Crystal record: Cs2SeCl4Br2 (I4/mmm)

Cs2SeCl4Br2 was built from Cs2TeCl4Br2 (I4/m) by replacing Te by Se.

Structure relaxed by r2SCAN in our DFT code. Relaxed separately: the hybrid HSE06 (our DFT code) and PBEsol (our DFT code).

Computing times, on virtual CPUs of a shared AMD EPYC server
Method | k-points | One run
r2SCAN (our DFT code) | 5×5×5 | 63 s on 1 CPU
PBEsol (our DFT code) | 5×5×5 | 27 s on 1 CPU
MS2 (GPAW) | 5×5×5 | not given
HISS (our DFT code) | 2×2×2 | 44 s on 1 CPU
HSE06 (our DFT code) | 2×2×2 | 38 s on 1 CPU
One run is the wall time to compute the 9-atom cell from scratch, at fixed geometry with those k-points, plus any analysis of its bands, orbitals and charges, which differs between methods. Semilocal runs correct the energies, forces and stresses of HISS (our DFT code) and HSE06 (our DFT code) for a coarse k-mesh, and a single run's time leaves them out.

The formation energy's elemental references include the Br2 molecule. The HSE06 k-mesh is coarse, which can put its gap about 0.05 eV off.

Property | r2SCAN | HSE06 | PBEsol
Band gap (eV) | 2.38 | 3.07 | 2.15
Formation energy (eV/atom) | −1.316 | −1.151 | −1.222
Volume per atom (Å³) | 32.80 | 34.33 | 31.32
Mean static permittivity | 6.9 | n/a | 7.6
Bulk modulus (GPa) | n/a | 9 | 11
Harmonic-mean electron mass (m_e) | 0.585 | 0.630 | 0.514

In r2SCAN the gap is indirect; the valence edge is mainly Br p and Cl p; the conduction edge is mainly Se p and Br p. HLE16 in the program VASP disagrees on the harmonic-mean electron mass, giving 1.064 m_e.

At 0 K, r2SCAN finds no imaginary vibration at the zone centre.

The crystal is tetragonal (I4/mmm). Its primitive cell in JSON:
{"lattice_angstrom": [[-3.7848, 3.7848, 5.1517], [3.7848, -3.7848, 5.1517], [3.7848, 3.7848, -5.1517]], "species": ["Cl", "Cl", "Cl", "Cl", "Br", "Br", "Se", "Cs", "Cs"], "fractional": [[0.2268, 0.2268, 0.4536], [0.7732, 0.7732, 0.5464], [0.2268, 0.7732, 0.0], [0.7732, 0.2268, 0.0], [0.2514, 0.2514, 0.0], [0.7486, 0.7486, 0.0], [0.0, 0.0, 0.0], [0.75, 0.25, 0.5], [0.25, 0.75, 0.5]]}